Relaxed structures: Co4N

Shear strain was applied to Co4N between [001] and [110]. The strain is the decrease of the right angle between them, in hundredths of a radian. Only the atoms relaxed in the strained cells.

Co4N (Pm-3m), spin-polarized, relaxed in PBE (GPAW):
{"group": "Pm-3m", "cell": {"a": 3.732}, "sites": [["Co", "1a", 0, 0, 0], ["Co", "3c", 0, 0.5, 0.5], ["N", "1b", 0.5, 0.5, 0.5]]}

Co4N (Pm-3m), +1.12% shear strain between [001] and [110], spin-polarized, relaxed in PBE (GPAW):
{"group": "C2/m", "cell": {"a": 5.278, "b": 5.278, "c": 3.732, "beta": 90.64}, "sites": [["Co", "2a", 0, 0, 0], ["Co", "2b", 0, 0.5, 0], ["Co", "4f", 0.25, 0.25, 0.5], ["N", "2d", 0, 0.5, 0.5]]}

Co4N (Pm-3m), +2.25% shear strain between [001] and [110], spin-polarized, relaxed in PBE (GPAW):
{"group": "C2/m", "cell": {"a": 5.278, "b": 5.278, "c": 3.732, "beta": 91.29}, "sites": [["Co", "2a", 0, 0, 0], ["Co", "2b", 0, 0.5, 0], ["Co", "4f", 0.25, 0.25, 0.5], ["N", "2d", 0, 0.5, 0.5]]}

Co4N (Pm-3m), +3.38% shear strain between [001] and [110], spin-polarized, relaxed in PBE (GPAW):
{"group": "C2/m", "cell": {"a": 5.279, "b": 5.278, "c": 3.733, "beta": 91.94}, "sites": [["Co", "2a", 0, 0, 0], ["Co", "2b", 0, 0.5, 0], ["Co", "4f", 0.25, 0.25, 0.5], ["N", "2d", 0, 0.5, 0.5]]}
